Relaxed structures: Sn3ZnO4

The amount of Sb in Sn3ZnO4 was varied, by putting it in place of one Sn atom (site 1 of 2) in cells of 32 and 16 atoms. In each cell the atoms and the lattice relaxed.

Sb substituting for Sn (site 1 of 2) in Sn3ZnO4 (I4mm), 8.33% Sb, relaxed in PBE+D3(BJ) (VASP) (doubtful):
{"group": "I4mm", "cell": {"a": 7.643, "c": 18.368}, "sites": [["O", "8d", 0, 0.2417, 0.1275], ["O", "8d", 0, 0.2508, 0.63], ["O", "8d", 0, 0.2508, 0.3791], ["O", "8d", 0, 0.253, 0.8774], ["Sb", "2a", 0, 0, 0.1838], ["Sn", "2a", 0, 0, 0.6956], ["Sn", "4b", 0, 0.5, 0.442], ["Sn", "8c", 0.2443, 0.2443, 0.5641], ["Sn", "8c", 0.2476, 0.2476, 0.3166], ["Zn", "2a", 0, 0, 0.4203], ["Zn", "2a", 0, 0, 0.9099], ["Zn", "4b", 0, 0.5, 0.1639]]}
